Bi4Sb4SeS5Te6 (Pm)

Bi4Sb4SeS5Te6 was modelled from Bi2Sb2S3Te3 (R3m; itself made from Bi2Sb2Se3Te3 by substitution) by replacing 16.7% of the S by Se in an ordered pattern.

How was it computed?
VASP relaxed the cell in PBE+D3(BJ), with PBE PAW potentials (S, Se, Sb, Te, Bi_d), a 450 eV cutoff, Gaussian smearing of 0.02 eV. That geometry also served for the hybrid HSE06@PBE (GPAW).

Computing times, on virtual CPUs of a shared server
Method | k-points | One run
PBE+D3(BJ) (VASP) | 5×3×1 | not given
HSE06@PBE (GPAW) | 3×2×1 | 2.5 min on 6 CPUs
One run is the wall time to compute the 20-atom cell from scratch, at fixed geometry with those k-points, plus any analysis of its bands, orbitals and charges, which differs between methods.

Spin-orbit coupling is left out of the properties listed below, though the crystal holds Bi and Te. The formation energy's elemental references include the S8 molecule.

What does the calculation predict?
Property | Method and value
Band gap (eV) | PBE+D3(BJ) gives 0.37, HSE06@PBE gives 0.48
Formation energy (eV/atom) | PBE+D3(BJ) gives −0.298
Volume per atom (Å³) | PBE+D3(BJ) gives 28.48

In PBE+D3(BJ) the gap is direct in this ordered cell; the conduction edge is mainly Te p and Bi p.

What is known of its stability?
At 0 K, the machine-learned potential PET-OMAD-S+D3(BJ) finds no imaginary vibration in a supercell of 40 atoms.

Where are the atoms?
The crystal is monoclinic (Pm). Its primitive cell in fractional coordinates:
a, b, c = 4.147, 7.183, 19.274 Å; α, β, γ = 97.17°, 90°, 90°
Se 0 0.998 0.992
S 0.5 0.4976 0.9918
S 0.5 0.0029 0.5085
S 0 0.5019 0.5085
S 0 0.89 0.6722
S 0.5 0.3902 0.6721
Sb 0 0.307 0.9015
Sb 0.5 0.7971 0.8988
Sb 0 0.8072 0.4209
Sb 0.5 0.3068 0.4206
Te 0.5 0.8916 0.1808
Te 0 0.3966 0.1855
Te 0.5 0.1063 0.8107
Te 0 0.6023 0.807
Te 0 0.1082 0.3287
Te 0.5 0.6097 0.3289
Bi 0 0.1987 0.5996
Bi 0.5 0.6988 0.5996
Bi 0 0.6888 0.0843
Bi 0.5 0.2004 0.0878